Relaxed structures: GaPS2Se2

In GaPS2Se2, every S atom was replaced by O or Te. Each began in the structure of GaPS2Se2, and the atoms and the lattice relaxed within its symmetry.

GaPO2Se2 (P1), relaxed in PBEsol:
6
Lattice="5.4771 -0.2783 0.2546 -0.3036 5.5808 0.2263 -2.2792 -2.3575 3.8889" pbc="T T T"
Se 1.2 1.579 1.2
O 4.562 3.705 1.443
P -0.225 2.978 2.152
O -1.326 2.294 2.994
Se 1.504 -1.372 3.134
Ga 2.851 2.842 4.36
